Trigonal Hf2ZrSe3Te3 from first principles

The starting structure is that of HfSeTe (P3m1), with 1/3 of the Hf replaced by Zr in one ordered arrangement.

Method
Structure relaxed by PBE+D3(BJ) in our DFT code. Also run on that structure: r2SCAN+rVV10 (VASP).

Computing times, on virtual CPUs of a shared Intel Xeon (Granite Rapids) server
Method | k-points | One run
PBE+D3(BJ) (our DFT code) | 9×9×2 | 2.3 min on 1 CPU
r2SCAN+rVV10 (VASP) | 9×9×2 | not given
One run is the wall time to compute the 9-atom cell from scratch, at fixed geometry with those k-points, plus any analysis of its bands, orbitals and charges, which differs between methods.

The density of states is a broadened average over interpolated bands, and can be 20% or more from the value at the Fermi level itself.

Structure
The crystal is trigonal (P3m1). Its primitive cell in extended XYZ format, in Å:
9
Lattice="1.8999 3.2908 0 -3.7999 0 0 0 0 19.1188" pbc="T T T"
Se -1.9 1.097 4.709
Se -1.9 1.097 11.119
Se -1.9 1.097 17.502
Zr 0 0 6.235
Te 0 2.194 1.761
Te 0 2.194 8.134
Te 0 2.194 14.497
Hf 0 0 12.626
Hf 0 0 19.011

Properties
Formation energy (eV/atom): PBE+D3(BJ) gives −1.081
Volume per atom (Å³): PBE+D3(BJ) gives 26.56
Bulk modulus (GPa): PBE+D3(BJ) gives 31
Density of states at E_F (states/eV per atom): PBE+D3(BJ) gives 0.24, r2SCAN+rVV10 gives 0.16
Shear modulus (GPa): PBE+D3(BJ) gives 24
Highest phonon at Γ (cm⁻¹): PBE+D3(BJ) gives 245

It has no band gap in PBE+D3(BJ), and the states at the Fermi level are mainly Hf d and Zr d.

Stability
At 0 K, PBE+D3(BJ) finds no imaginary vibration at the zone centre.